Relaxed structures: La2Rh4Ge3Si

One point defect at a time was put into La2Rh4Ge3Si: Ge-on-Si antisite; Ge vacancy (4-fold site); Ge-on-Rh antisite (site 1 of 3). The perfect cell has 40 atoms. Its lattice was held, and the atoms relaxed.

A neutral Ge-on-Si antisite in La2Rh4Ge3Si (P-4m2), 40-atom cell, relaxed in r2SCAN:
{"group": "I-4m2", "cell": {"a": 8.537, "c": 20.156}, "sites": [["Ge", "2a", 0, 0, 0], ["Ge", "8g", 0.2492, 0.2492, 0.5], ["Ge", "8i", 0, 0.25, 0.3141], ["Ge", "8i", 0, 0.25, 0.8141], ["La", "8i", 0, 0.2496, 0.6214], ["La", "8i", 0, 0.25, 0.1214], ["Rh", "2c", 0, 0.5, 0.25], ["Rh", "2d", 0, 0.5, 0.75], ["Rh", "4e", 0, 0, 0.2498], ["Rh", "8h", 0.25, 0.25, 0.25], ["Rh", "8i", 0, 0.2504, 0.4384], ["Rh", "8i", 0, 0.2564, 0.938], ["Si", "2b", 0, 0, 0.5], ["Si", "4f", 0, 0.5, 0.0005]]}

A neutral Ge-on-Si antisite in La2Rh4Ge3Si (P-4m2), 40-atom cell, relaxed in PBEsol:
{"group": "I-4m2", "cell": {"a": 8.47, "c": 20.017}, "sites": [["Ge", "2d", 0, 0.5, 0.75], ["Ge", "8h", 0.2494, 0.2506, 0.25], ["Ge", "8i", 0, 0.25, 0.5647], ["Ge", "8i", 0, 0.2501, 0.0647], ["La", "8i", 0, 0.25, 0.8718], ["La", "8i", 0, 0.2503, 0.3718], ["Rh", "2a", 0, 0, 0], ["Rh", "2b", 0, 0, 0.5], ["Rh", "4f", 0, 0.5, 0.5002], ["Rh", "8g", 0.25, 0.25, 0], ["Rh", "8i", 0, 0.2437, 0.6878], ["Rh", "8i", 0, 0.2498, 0.1883], ["Si", "2c", 0, 0.5, 0.25], ["Si", "4e", 0, 0, 0.2493]]}

A neutral Ge vacancy (4-fold site) in La2Rh4Ge3Si (P-4m2), 40-atom cell, relaxed in r2SCAN:
{"group": "I-4m2", "cell": {"a": 8.537, "c": 20.156}, "sites": [["Ge", "2d", 0, 0.5, 0.75], ["Ge", "4e", 0, 0, 0.256], ["Ge", "8i", 0, 0.2504, 0.4336], ["Ge", "8i", 0, 0.2525, 0.9349], ["La", "8i", 0, 0.247, 0.6284], ["La", "8i", 0, 0.2488, 0.1273], ["Rh", "2a", 0, 0, 0], ["Rh", "2b", 0, 0, 0.5], ["Rh", "4f", 0, 0.5, 0.001], ["Rh", "8g", 0.2491, 0.2491, 0.5], ["Rh", "8i", 0, 0.2468, 0.8082], ["Rh", "8i", 0, 0.3071, 0.295], ["Si", "8h", 0.2472, 0.2528, 0.75]]}

A neutral Ge vacancy (4-fold site) in La2Rh4Ge3Si (P-4m2), 40-atom cell, relaxed in PBEsol:
{"group": "I-4m2", "cell": {"a": 8.47, "c": 20.017}, "sites": [["Ge", "2d", 0, 0.5, 0.75], ["Ge", "4e", 0, 0, 0.2576], ["Ge", "8i", 0, 0.2499, 0.4318], ["Ge", "8i", 0, 0.253, 0.9346], ["La", "8i", 0, 0.2475, 0.6281], ["La", "8i", 0, 0.248, 0.1267], ["Rh", "2a", 0, 0, 0], ["Rh", "2b", 0, 0, 0.5], ["Rh", "4f", 0, 0.5, 0.0016], ["Rh", "8g", 0.2487, 0.2487, 0.5], ["Rh", "8i", 0, 0.2457, 0.8083], ["Rh", "8i", 0, 0.3123, 0.2962], ["Si", "8h", 0.2478, 0.2522, 0.75]]}

A neutral Ge-on-Rh antisite (site 1 of 3) in La2Rh4Ge3Si (P-4m2), 40-atom cell, relaxed in r2SCAN:
{"group": "I-4m2", "cell": {"a": 8.537, "c": 20.156}, "sites": [["Ge", "2a", 0, 0, 0], ["Ge", "8h", 0.2498, 0.2502, 0.25], ["Ge", "8i", 0, 0.2487, 0.5648], ["Ge", "8i", 0, 0.2576, 0.0665], ["La", "8i", 0, 0.2482, 0.3713], ["La", "8i", 0, 0.2498, 0.8723], ["Rh", "2b", 0, 0, 0.5], ["Rh", "4f", 0, 0.5, 0.5011], ["Rh", "8g", 0.2467, 0.2467, 0.5], ["Rh", "8i", 0, 0.2497, 0.1894], ["Rh", "8i", 0, 0.2505, 0.6894], ["Si", "2c", 0, 0.5, 0.25], ["Si", "2d", 0, 0.5, 0.75], ["Si", "4e", 0, 0, 0.25]]}

A neutral Ge-on-Rh antisite (site 1 of 3) in La2Rh4Ge3Si (P-4m2), 40-atom cell, relaxed in PBEsol:
{"group": "I-4m2", "cell": {"a": 8.47, "c": 20.017}, "sites": [["Ge", "2b", 0, 0, 0.5], ["Ge", "8h", 0.2499, 0.2501, 0.75], ["Ge", "8i", 0, 0.2488, 0.0655], ["Ge", "8i", 0, 0.2585, 0.5672], ["La", "8i", 0, 0.248, 0.8715], ["La", "8i", 0, 0.2498, 0.3727], ["Rh", "2a", 0, 0, 0], ["Rh", "4f", 0, 0.5, 0.0012], ["Rh", "8g", 0.2472, 0.2472, 0], ["Rh", "8i", 0, 0.2496, 0.6893], ["Rh", "8i", 0, 0.2505, 0.1891], ["Si", "2c", 0, 0.5, 0.25], ["Si", "2d", 0, 0.5, 0.75], ["Si", "4e", 0, 0, 0.25]]}
